Relaxed structures: CuCd2GaTe4

In CuCd2GaTe4, one Cd atom in 8 was replaced by Al, Zn or In. All runs used one cell of 32 atoms, in which the atoms and the lattice relaxed.

Al substituting for Cd in CuCd2GaTe4 (I-42m), 1 in 8, relaxed in r2SCAN:
{"group": "I-4", "cell": {"a": 8.88, "c": 25.233}, "sites": [["Al", "2d", 0, 0.5, 0.75], ["Cd", "2a", 0, 0, 0], ["Cd", "2b", 0, 0, 0.5], ["Cd", "2c", 0, 0.5, 0.25], ["Cd", "4e", 0, 0, 0.248], ["Cd", "4f", 0, 0.5, 0.0044], ["Cu", "8g", 0.245, 0.747, 0.8735], ["Ga", "8g", 0.2451, 0.2486, 0.8754], ["Te", "8g", 0.0055, 0.2614, 0.6858], ["Te", "8g", 0.0064, 0.2506, 0.1812], ["Te", "8g", 0.0073, 0.7556, 0.4286], ["Te", "8g", 0.0079, 0.7464, 0.9329]]}

Al substituting for Cd in CuCd2GaTe4 (I-42m), 1 in 8, relaxed in PBEsol:
{"group": "I-4", "cell": {"a": 8.799, "c": 25.02}, "sites": [["Al", "2d", 0, 0.5, 0.75], ["Cd", "2a", 0, 0, 0], ["Cd", "2b", 0, 0, 0.5], ["Cd", "2c", 0, 0.5, 0.25], ["Cd", "4e", 0, 0, 0.248], ["Cd", "4f", 0, 0.5, 0.0042], ["Cu", "8g", 0.2448, 0.7465, 0.8734], ["Ga", "8g", 0.2457, 0.2481, 0.8757], ["Te", "8g", 0.0064, 0.2598, 0.6854], ["Te", "8g", 0.0084, 0.2508, 0.1813], ["Te", "8g", 0.0096, 0.7464, 0.9331], ["Te", "8g", 0.0098, 0.7554, 0.4289]]}

Al substituting for Cd in CuCd2GaTe4 (I-42m), 1 in 8, relaxed in HSE06:
{"group": "I-4", "cell": {"a": 8.909, "c": 25.259}, "sites": [["Al", "2d", 0, 0.5, 0.75], ["Cd", "2a", 0, 0, 0], ["Cd", "2b", 0, 0, 0.5], ["Cd", "2c", 0, 0.5, 0.25], ["Cd", "4e", 0, 0, 0.2478], ["Cd", "4f", 0, 0.5, 0.0042], ["Cu", "8g", 0.2453, 0.7471, 0.8736], ["Ga", "8g", 0.2449, 0.2487, 0.8754], ["Te", "8g", 0.003, 0.2619, 0.6863], ["Te", "8g", 0.0041, 0.2507, 0.1815], ["Te", "8g", 0.0047, 0.7554, 0.4289], ["Te", "8g", 0.0058, 0.7465, 0.9331]]}

Zn substituting for Cd in CuCd2GaTe4 (I-42m), 1 in 8, relaxed in r2SCAN:
{"group": "I-4", "cell": {"a": 8.829, "c": 25.22}, "sites": [["Cd", "2a", 0, 0, 0], ["Cd", "2b", 0, 0, 0.5], ["Cd", "2c", 0, 0.5, 0.25], ["Cd", "4e", 0, 0, 0.2505], ["Cd", "4f", 0, 0.5, 0.003], ["Cu", "8g", 0.2455, 0.2528, 0.6266], ["Ga", "8g", 0.2465, 0.2526, 0.8738], ["Te", "8g", 0.0031, 0.2614, 0.6854], ["Te", "8g", 0.0032, 0.7538, 0.429], ["Te", "8g", 0.0037, 0.2493, 0.1812], ["Te", "8g", 0.0043, 0.7475, 0.932], ["Zn", "2d", 0, 0.5, 0.75]]}

Zn substituting for Cd in CuCd2GaTe4 (I-42m), 1 in 8, relaxed in PBEsol:
{"group": "I-4", "cell": {"a": 8.749, "c": 25.003}, "sites": [["Cd", "2a", 0, 0, 0], ["Cd", "2b", 0, 0, 0.5], ["Cd", "2c", 0, 0.5, 0.25], ["Cd", "4e", 0, 0, 0.2505], ["Cd", "4f", 0, 0.5, 0.0029], ["Cu", "8g", 0.2455, 0.2528, 0.6265], ["Ga", "8g", 0.2468, 0.2525, 0.8739], ["Te", "8g", 0.0051, 0.2611, 0.6854], ["Te", "8g", 0.0056, 0.7537, 0.4292], ["Te", "8g", 0.0059, 0.2493, 0.1812], ["Te", "8g", 0.0063, 0.7475, 0.9321], ["Zn", "2d", 0, 0.5, 0.75]]}

Zn substituting for Cd in CuCd2GaTe4 (I-42m), 1 in 8, relaxed in HSE06:
{"group": "I-4", "cell": {"a": 8.867, "c": 25.218}, "sites": [["Cd", "2a", 0, 0, 0], ["Cd", "2b", 0, 0, 0.5], ["Cd", "2c", 0, 0.5, 0.25], ["Cd", "4e", 0, 0, 0.2504], ["Cd", "4f", 0, 0.5, 0.0027], ["Cu", "8g", 0.2458, 0.2524, 0.6264], ["Ga", "8g", 0.2467, 0.2523, 0.8739], ["Te", "8g", 0.0007, 0.2606, 0.6853], ["Te", "8g", 0.0008, 0.7534, 0.4295], ["Te", "8g", 0.0015, 0.2494, 0.1814], ["Te", "8g", 0.0021, 0.7477, 0.9321], ["Zn", "2d", 0, 0.5, 0.75]]}

In substituting for Cd in CuCd2GaTe4 (I-42m), 1 in 8, relaxed in r2SCAN:
{"group": "I-4", "cell": {"a": 8.897, "c": 25.457}, "sites": [["Cd", "2a", 0, 0, 0], ["Cd", "2b", 0, 0, 0.5], ["Cd", "2c", 0, 0.5, 0.25], ["Cd", "4e", 0, 0, 0.2484], ["Cd", "4f", 0, 0.5, 0.0005], ["Cu", "8g", 0.2486, 0.7508, 0.8748], ["Ga", "8g", 0.2462, 0.7502, 0.1234], ["In", "2d", 0, 0.5, 0.75], ["Te", "8g", 0.0045, 0.248, 0.6808], ["Te", "8g", 0.0054, 0.2509, 0.1814], ["Te", "8g", 0.0061, 0.7496, 0.9317], ["Te", "8g", 0.0075, 0.7507, 0.4313]]}

In substituting for Cd in CuCd2GaTe4 (I-42m), 1 in 8, relaxed in PBEsol:
{"group": "I-4", "cell": {"a": 8.818, "c": 25.23}, "sites": [["Cd", "2a", 0, 0, 0], ["Cd", "2b", 0, 0, 0.5], ["Cd", "2c", 0, 0.5, 0.25], ["Cd", "4e", 0, 0, 0.2483], ["Cd", "4f", 0, 0.5, 0.0005], ["Cu", "8g", 0.2484, 0.7506, 0.8749], ["Ga", "8g", 0.2461, 0.7502, 0.1234], ["In", "2d", 0, 0.5, 0.75], ["Te", "8g", 0.0062, 0.2468, 0.6807], ["Te", "8g", 0.0075, 0.2511, 0.1814], ["Te", "8g", 0.008, 0.7495, 0.9319], ["Te", "8g", 0.0093, 0.7508, 0.4314]]}

In substituting for Cd in CuCd2GaTe4 (I-42m), 1 in 8, relaxed in HSE06:
{"group": "I-4", "cell": {"a": 8.931, "c": 25.456}, "sites": [["Cd", "2a", 0, 0, 0], ["Cd", "2b", 0, 0, 0.5], ["Cd", "2c", 0, 0.5, 0.25], ["Cd", "4e", 0, 0, 0.2484], ["Cd", "4f", 0, 0.5, 0.0004], ["Cu", "8g", 0.2486, 0.7512, 0.8747], ["Ga", "8g", 0.2462, 0.7502, 0.1234], ["In", "2d", 0, 0.5, 0.75], ["Te", "8g", 0.0019, 0.2485, 0.6813], ["Te", "8g", 0.0029, 0.2509, 0.1817], ["Te", "8g", 0.0039, 0.7496, 0.9319], ["Te", "8g", 0.0051, 0.7507, 0.4315]]}
